Relaxed structures: Sn2SSe

In a sheet of Sn2SSe, every Sn atom was replaced by Zn, Ge or Cd. Each began in the structure of Sn2SSe, and the atoms and the in-plane lattice relaxed within its symmetry.

A sheet of Sn2SSe, unstable to distortion according to a learned potential, relaxed in PBEsol (VASP):
4
Lattice="4.1603 0 0 0 4.1603 0 0 0 15.8866" pbc="T T F"
Sn 2.08 0 6.582
S 0 2.08 6.755
Se 2.08 0 9.26
Sn 0 2.08 9.314

A sheet of Sn2SSe, unstable to distortion according to a learned potential, relaxed in WC (GPAW):
4
Lattice="4.1574 0 0 0 4.1574 0 0 0 15.8866" pbc="T T F"
Sn 2.079 0 6.581
S 0 2.079 6.756
Se 2.079 0 9.259
Sn 0 2.079 9.316

A sheet of Sn2SSe, unstable to distortion according to a learned potential, relaxed in r2SCAN (VASP):
4
Lattice="4.201 0 0 0 4.201 0 0 0 15.8866" pbc="T T F"
Sn 2.1 0 6.523
S 0 2.1 6.824
Se 2.1 0 9.184
Sn 0 2.1 9.38

A sheet of Zn2SSe, unstable to distortion according to a learned potential, relaxed in PBEsol (VASP):
4
Lattice="3.5298 0 0 0 3.5298 0 0 0 15.6558" pbc="T T F"
S 0 1.765 6.41
Zn 1.765 0 6.845
Zn 0 1.765 8.779
Se 1.765 0 9.388

A sheet of Zn2SSe, unstable to distortion according to a learned potential, relaxed in WC (GPAW):
4
Lattice="3.5242 0 0 0 3.5242 0 0 0 15.6558" pbc="T T F"
S 0 1.762 6.411
Zn 1.762 0 6.837
Zn 0 1.762 8.783
Se 1.762 0 9.391

A sheet of Ge2SSe, unstable to distortion according to a learned potential, relaxed in PBEsol (VASP):
4
Lattice="3.9068 0 0 0 3.9068 0 0 0 15.6371" pbc="T T F"
S 0 1.953 6.613
Ge 1.953 0 6.661
Ge 0 1.953 8.959
Se 1.953 0 9.15

A sheet of Ge2SSe, unstable to distortion according to a learned potential, relaxed in WC (GPAW):
4
Lattice="3.9078 0 0 0 3.9078 0 0 0 15.6371" pbc="T T F"
S 0 1.954 6.609
Ge 1.954 0 6.658
Ge 0 1.954 8.965
Se 1.954 0 9.152

A sheet of Cd2SSe, unstable to distortion according to a learned potential, relaxed in PBEsol (VASP):
4
Lattice="3.8034 0 0 0 3.8034 0 0 0 15.8608" pbc="T T F"
S 0 1.902 6.431
Cd 1.902 0 6.796
Cd 0 1.902 9.045
Se 1.902 0 9.568

A sheet of Cd2SSe, unstable to distortion according to a learned potential, relaxed in WC (GPAW):
4
Lattice="3.7944 0 0 0 3.7944 0 0 0 15.8608" pbc="T T F"
S 0 1.897 6.435
Cd 1.897 0 6.794
Cd 0 1.897 9.047
Se 1.897 0 9.565

A sheet of Cd2SSe, unstable to distortion according to a learned potential, relaxed in r2SCAN (VASP):
4
Lattice="3.8361 0 0 0 3.8361 0 0 0 15.8608" pbc="T T F"
S 0 1.918 6.43
Cd 1.918 0 6.766
Cd 0 1.918 9.079
Se 1.918 0 9.565

A sheet of Cd2SSe, held on the lattice of Sn2SSe, relaxed in PBEsol (VASP):
4
Lattice="4.1603 0 0 0 4.1603 0 0 0 15.8866" pbc="T T F"
S 0 2.08 6.539
Cd 2.08 0 6.837
Cd 0 2.08 9.062
Se 2.08 0 9.473

A sheet of Cd2SSe, held on the lattice of Sn2SSe, relaxed in WC (GPAW):
4
Lattice="4.1574 0 0 0 4.1574 0 0 0 15.8866" pbc="T T F"
S 0 2.079 6.544
Cd 2.079 0 6.838
Cd 0 2.079 9.061
Se 2.079 0 9.469
